Relaxed structures: Mg6S5Se

In Mg6S5Se, one Se atom in 4 was replaced by As or Sb. All runs used one cell of 48 atoms, in which the atoms and the lattice relaxed.

As substituting for Se in Mg6S5Se (P3m1), 1 in 4, spin-polarized, relaxed in PBEsol (VASP):
{"group": "P3m1", "cell": {"a": 8.037, "c": 19.859}, "sites": [["As", "1a", 0, 0, 0.6182], ["Mg", "1a", 0, 0, 0.0023], ["Mg", "1a", 0, 0, 0.4889], ["Mg", "1b", "1/3", "2/3", 0.3297], ["Mg", "1b", "1/3", "2/3", 0.6728], ["Mg", "1c", "2/3", "1/3", 0.1636], ["Mg", "1c", "2/3", "1/3", 0.8403], ["Mg", "3d", 0.0009, 0.5004, 0.0025], ["Mg", "3d", 0.1667, 0.3334, 0.1652], ["Mg", "3d", 0.1672, 0.3343, 0.8384], ["Mg", "3d", 0.3311, 0.1656, 0.6764], ["Mg", "3d", 0.335, 0.1675, 0.3279], ["Mg", "3d", 0.5005, 0.0011, 0.493], ["S", "1a", 0, 0, 0.1253], ["S", "1b", "1/3", "2/3", 0.4536], ["S", "1b", "1/3", "2/3", 0.7966], ["S", "1c", "2/3", "1/3", 0.2866], ["S", "1c", "2/3", "1/3", 0.9632], ["S", "3d", 0.0009, 0.5004, 0.1253], ["S", "3d", 0.1668, 0.3336, 0.9617], ["S", "3d", 0.1669, 0.3339, 0.2885], ["S", "3d", 0.3347, 0.1673, 0.7994], ["S", "3d", 0.3364, 0.1682, 0.4509], ["Se", "3d", 0.5008, 0.0016, 0.6236]]}

Sb substituting for Se in Mg6S5Se (P3m1), 1 in 4, spin-polarized, relaxed in PBEsol (VASP):
{"group": "P3m1", "cell": {"a": 8.056, "c": 19.936}, "sites": [["Mg", "1a", 0, 0, 0.0026], ["Mg", "1a", 0, 0, 0.4791], ["Mg", "1b", "1/3", "2/3", 0.3301], ["Mg", "1b", "1/3", "2/3", 0.6724], ["Mg", "1c", "2/3", "1/3", 0.1614], ["Mg", "1c", "2/3", "1/3", 0.8444], ["Mg", "3d", 0.0025, 0.5013, 0.0031], ["Mg", "3d", 0.1667, 0.3334, 0.1653], ["Mg", "3d", 0.1677, 0.3354, 0.8391], ["Mg", "3d", 0.3374, 0.1687, 0.3259], ["Mg", "3d", 0.3447, 0.1724, 0.6801], ["Mg", "3d", 0.5009, 0.0018, 0.4929], ["S", "1a", 0, 0, 0.1254], ["S", "1b", "1/3", "2/3", 0.454], ["S", "1b", "1/3", "2/3", 0.7964], ["S", "1c", "2/3", "1/3", 0.2836], ["S", "1c", "2/3", "1/3", 0.9664], ["S", "3d", 0.0022, 0.5011, 0.1253], ["S", "3d", 0.1668, 0.3336, 0.9621], ["S", "3d", 0.1672, 0.3343, 0.2882], ["S", "3d", 0.3373, 0.1686, 0.8024], ["S", "3d", 0.3408, 0.1704, 0.4482], ["Sb", "1a", 0, 0, 0.6156], ["Se", "3d", 0.5009, 0.0019, 0.6237]]}
